Monoclinic MnFe2Ni3P2 from first principles

The starting structure is that of Fe3Ni3P2 (C2), with the Fe on one of its sites replaced by Mn.

Method
VASP relaxed the atoms and the lattice in PBE, with PBE PAW potentials (P, Mn_pv, Fe_pv, Ni_pv), a 520 eV cutoff, Gaussian smearing of 0.1 eV and 7×7×7 k-points along the computed cell's own vectors. The spins are collinear and spin–orbit coupling is left out, so no moment has an orbital part. An atom's moment is the part within a sphere round it, so the atoms' moments needn't add up to the cell's. In a test, such moments on V to Ni lay typically 0.2 to 0.4 μB from measured ordered moments. In a test, a search of spin orders like the one below ended with antiparallel spins for three in four known antiferromagnets, and with parallel ones for seven in eight ferromagnets.

Computing times, on virtual CPUs of a shared server
Method | k-points | Work | Runs | Total CPU time
PBE (VASP) | 7×7×7 | 1 cell of 16 atoms, relaxed | 4 | 11 h
A total includes any relaxation, mostly from another method's geometry, and further runs for band edges, spin states, other properties or references, whose cells and meshes can differ.

The PBE formation energy is against the pure elements, each relaxed by the same method, and has no fitted corrections. In a test on known compounds, such values lay typically 0.05 eV per atom from measured enthalpies, and over 0.18 in one case of ten. It doesn't show whether the crystal is stable against other compounds.

Structure
The crystal is monoclinic (C2). Its 16-atom cell in POSCAR format:
MnFe2Ni3P2
1.0
0 -4.4128 0
-6.3535 2.2064 0.009
-0.0031 2.2064 -6.3805
P Mn Fe Ni
4 2 4 6
Direct
0.4383 0.6649 0.2423
0.5311 0.3351 0.7577
0.2272 0.7583 0.6626
0.8063 0.2417 0.3374
0.9484 0.6057 0.3291
0.0136 0.3943 0.6709
0.1244 0.8162 0.9714
0.3369 0.1838 0.0286
0.6947 0.0315 0.818
0.8451 0.9685 0.182
0.5284 0.6115 0.9503
0.9666 0.3885 0.0497
0.0791 0.0481 0.6078
0.4232 0.9519 0.3922
0.6548 0.6664 0.6065
0.382 0.3336 0.3935

Spin moments in μB, in the same order of atoms:
PBE: −0.05 −0.05 −0.05 −0.05 1.86 1.86 2.33 2.33 2.28 2.28 0.27 0.27 0.18 0.18 0.10 0.10

Results
Property | Method and value
Net spin moment of the 16-atom cell | PBE gives 13.59 μB
Formation energy | PBE gives −0.399 eV/atom
Volume | PBE gives 11.18 Å³ per atom

In PBE the state given has parallel spins, and no gap or one of under 0.1 eV. Its spins started with sizes of 4 μB on Mn, 3 μB on Fe and 1.5 μB on Ni. The crystal was first relaxed from a start with parallel spins, and two other patterns of signs were then tried at that geometry. The first state is the one given. The nearest other had antiparallel spins that don't cancel, with a net moment of 9.91 μB for this cell, and lay 14 meV per atom of Fe or Mn above it. An order that wasn't tried may lie lower. The relaxation kept the symmetry of the atoms and their starting spins. Any distortions of under 0.02 Å were then averaged out.